Crystal record: BaSrCrO3 (Imm2)

This crystal was built from BaSrCuO3 (Imm2; itself made from Sr2CuO3 by substitution) by replacing Cu by Cr.

How was it computed?
The geometry is from PBEsol (VASP, 520 eV cutoff) under symmetry constraints. Values from the machine-learned potential CHGNet 0.3.0 follow a separate relaxation.

Computing times, on virtual CPUs of a shared server
Method | k-points | One run
PBEsol (VASP) | 10×10×10 | 3.2 min on 6 CPUs
CHGNet 0.3.0 | n/a | under 1 s on 1 CPU
One run is the wall time to compute the 6-atom cell from scratch, at fixed geometry with those k-points, plus any analysis of its bands, orbitals and charges, which differs between methods.

PBEsol often misses the gap of magnetic compounds like this one. The density of states is a broadened average over interpolated bands, and can be 20% or more from the value at the Fermi level itself. Bulk BaSrCrO3 was computed with parallel spins. At its relaxed geometry under PBEsol, one antiparallel start ends about 25 meV per magnetic atom lower, so the moment, gap and stability given are not the ground state's.

Where are the atoms?
The crystal is orthorhombic (Imm2). Its primitive cell in extended XYZ format, in Å:
6
Lattice="-3.7814 0 0 0 3.8414 0 1.8907 -1.9207 -6.5183" pbc="T T T"
O 0 0 -0.063
O -1.891 0 -4.52
O 0 1.921 -1.959
Cr 0 1.921 -0.013
Sr -1.891 0 -1.902
Ba 0 1.921 -4.58

What does the calculation predict?
Formation energy (eV/atom): PBEsol gives −2.323
Spin moment per atom (μB): PBEsol gives 0.49
Volume per atom (Å³): PBEsol gives 15.78, CHGNet 0.3.0 gives 16.67
Bulk modulus (GPa): CHGNet 0.3.0 gives 81
Density of states at E_F (states/eV per atom): PBEsol gives 0.31

It has no band gap in PBEsol, and the states at the Fermi level are mainly Cr d. Local-orbital PBE in the program CP2K has no result, as it didn't converge within the allowed steps.

What is known of its stability?
At 0 K, CHGNet 0.3.0 finds no imaginary vibration in a supercell of 24 atoms.